Relaxed structures: Sc3HfCu2

Films of Sc3HfCu2 with (110) faces were cut to different thicknesses. Each has the bulk's composition, and bare surfaces. Indices refer to the conventional cell of the ordered crystal (P4/mmm). The in-plane lattice was held at the bulk's, and all atoms relaxed.

The (110) surface of Sc3HfCu2 (P4/mmm), 4.5 Å film, relaxed in r2SCAN:
12
Lattice="11.0282 0 0 0 4.5509 0 0 0 15.2535" pbc="T T F"
Sc 0 2.275 6.457
Sc 3.364 2.275 6.497
Sc 7.664 2.275 6.497
Hf 5.514 0 6.73
Cu 1.644 0 6.828
Cu 9.384 0 6.828
Cu 1.644 2.275 8.426
Cu 9.384 2.275 8.426
Hf 5.514 2.275 8.524
Sc 0 0 8.796
Sc 3.364 0 8.757
Sc 7.664 0 8.757

The (110) surface of Sc3HfCu2 (P4/mmm), 4.5 Å film, relaxed in PBEsol:
12
Lattice="10.861 0 0 0 4.5069 0 0 0 15.2535" pbc="T T F"
Sc 0 2.253 6.45
Sc 3.338 2.253 6.479
Sc 7.523 2.253 6.479
Hf 5.431 0 6.741
Cu 1.635 0 6.846
Cu 9.226 0 6.846
Cu 1.635 2.253 8.407
Cu 9.226 2.253 8.407
Hf 5.431 2.253 8.512
Sc 0 0 8.803
Sc 3.338 0 8.775
Sc 7.523 0 8.775

The (110) surface of Sc3HfCu2 (P4/mmm), 6.8 Å film, relaxed in r2SCAN:
18
Lattice="11.0282 0 0 0 4.5509 0 0 0 17.5069" pbc="T T F"
Sc 0 2.275 6.417
Sc 3.249 2.275 6.549
Sc 7.779 2.275 6.549
Cu 1.632 0 6.64
Cu 9.396 0 6.64
Hf 5.514 0 6.885
Sc 0 0 8.753
Sc 3.228 0 8.753
Sc 7.8 0 8.753
Cu 1.483 2.275 8.753
Hf 5.514 2.275 8.753
Cu 9.545 2.275 8.753
Hf 5.514 0 10.622
Cu 1.632 0 10.867
Cu 9.396 0 10.867
Sc 3.249 2.275 10.958
Sc 7.779 2.275 10.958
Sc 0 2.275 11.09

The (110) surface of Sc3HfCu2 (P4/mmm), 6.8 Å film, relaxed in PBEsol:
18
Lattice="10.861 0 0 0 4.5069 0 0 0 17.5069" pbc="T T F"
Sc 0 2.253 6.436
Sc 3.228 2.253 6.554
Sc 7.633 2.253 6.554
Cu 1.611 0 6.667
Cu 9.25 0 6.667
Hf 5.431 0 6.829
Sc 0 0 8.753
Sc 3.235 0 8.753
Sc 7.626 0 8.753
Cu 1.506 2.253 8.753
Hf 5.431 2.253 8.753
Cu 9.355 2.253 8.753
Hf 5.431 0 10.677
Cu 1.611 0 10.84
Cu 9.25 0 10.84
Sc 3.228 2.253 10.953
Sc 7.633 2.253 10.953
Sc 0 2.253 11.071

The (110) surface of Sc3HfCu2 (P4/mmm), 9.0 Å film, relaxed in r2SCAN:
24
Lattice="11.0282 0 0 0 4.5509 0 0 0 19.7604" pbc="T T F"
Sc 0 2.275 6.318
Sc 3.31 2.275 6.496
Sc 7.719 2.275 6.496
Cu 1.638 0 6.666
Cu 9.39 0 6.666
Hf 5.514 0 6.751
Cu 1.529 2.275 8.465
Cu 9.499 2.275 8.465
Sc 3.24 0 8.743
Sc 7.788 0 8.743
Hf 5.514 2.275 8.669
Sc 0 0 8.753
Sc 0 2.275 11.007
Sc 3.24 2.275 11.018
Sc 7.788 2.275 11.018
Hf 5.514 0 11.091
Cu 1.529 0 11.295
Cu 9.499 0 11.295
Hf 5.514 2.275 13.009
Cu 1.638 2.275 13.095
Cu 9.39 2.275 13.095
Sc 3.31 0 13.265
Sc 7.719 0 13.265
Sc 0 0 13.443

The (110) surface of Sc3HfCu2 (P4/mmm), 9.0 Å film, relaxed in PBEsol:
24
Lattice="10.861 0 0 0 4.5069 0 0 0 19.7604" pbc="T T F"
Sc 0 2.253 6.339
Sc 3.277 2.253 6.509
Sc 7.584 2.253 6.509
Cu 1.623 0 6.695
Cu 9.238 0 6.695
Hf 5.431 0 6.791
Cu 1.522 2.253 8.483
Cu 9.339 2.253 8.483
Hf 5.431 2.253 8.687
Sc 0 0 8.767
Sc 3.215 0 8.766
Sc 7.646 0 8.766
Sc 0 2.253 10.994
Sc 3.215 2.253 10.994
Sc 7.646 2.253 10.994
Hf 5.431 0 11.074
Cu 1.522 0 11.278
Cu 9.339 0 11.278
Hf 5.431 2.253 12.969
Cu 1.623 2.253 13.065
Cu 9.238 2.253 13.065
Sc 3.277 0 13.251
Sc 7.584 0 13.251
Sc 0 0 13.421
